Relaxed structures: TaNbC2

One point defect at a time was put into TaNbC2: Nb vacancy; Nb-on-Ta antisite. The perfect cell has 32 atoms. Its lattice was held, and the atoms relaxed.

A neutral Nb vacancy in TaNbC2 (Pmm2), 32-atom cell, relaxed in PBEsol (VASP):
{"group": "Fmm2", "cell": {"a": 11.431, "b": 12.109, "c": 10.486}, "sites": [["C", "8d", 0.1254, 0, 0.6658], ["C", "8d", 0.1299, 0, 0.1461], ["C", "16e", 0.1201, 0.2492, 0.6669], ["C", "16e", 0.1249, 0.1228, 0.9157], ["C", "16e", 0.132, 0.1375, 0.4252], ["Nb", "4a", 0, 0, 0.8317], ["Nb", "8b", 0.25, 0.25, 0.3286], ["Nb", "8c", 0, 0.2479, 0.338], ["Nb", "8d", 0.2378, 0, 0.3392], ["Ta", "8c", 0, 0.1203, 0.0824], ["Ta", "8c", 0, 0.1278, 0.5781], ["Ta", "16e", 0.2496, 0.1242, 0.5868]]}

A neutral Nb-on-Ta antisite in TaNbC2 (Pmm2), 32-atom cell, relaxed in PBEsol (VASP):
{"group": "Fmm2", "cell": {"a": 11.431, "b": 12.109, "c": 10.486}, "sites": [["C", "8d", 0.1251, 0, 0.7927], ["C", "8d", 0.1253, 0, 0.2921], ["C", "16e", 0.1248, 0.2499, 0.7925], ["C", "16e", 0.1249, 0.1249, 0.0406], ["C", "16e", 0.1253, 0.1254, 0.541], ["Nb", "4a", 0, 0, 0.4582], ["Nb", "8c", 0, 0.1247, 0.7081], ["Nb", "8c", 0, 0.1248, 0.2087], ["Nb", "16e", 0.25, 0.1252, 0.7085], ["Ta", "4a", 0, 0, 0.9585], ["Ta", "8b", 0.25, 0.25, 0.4581], ["Ta", "8c", 0, 0.2498, 0.4582], ["Ta", "8d", 0.2499, 0, 0.4582]]}
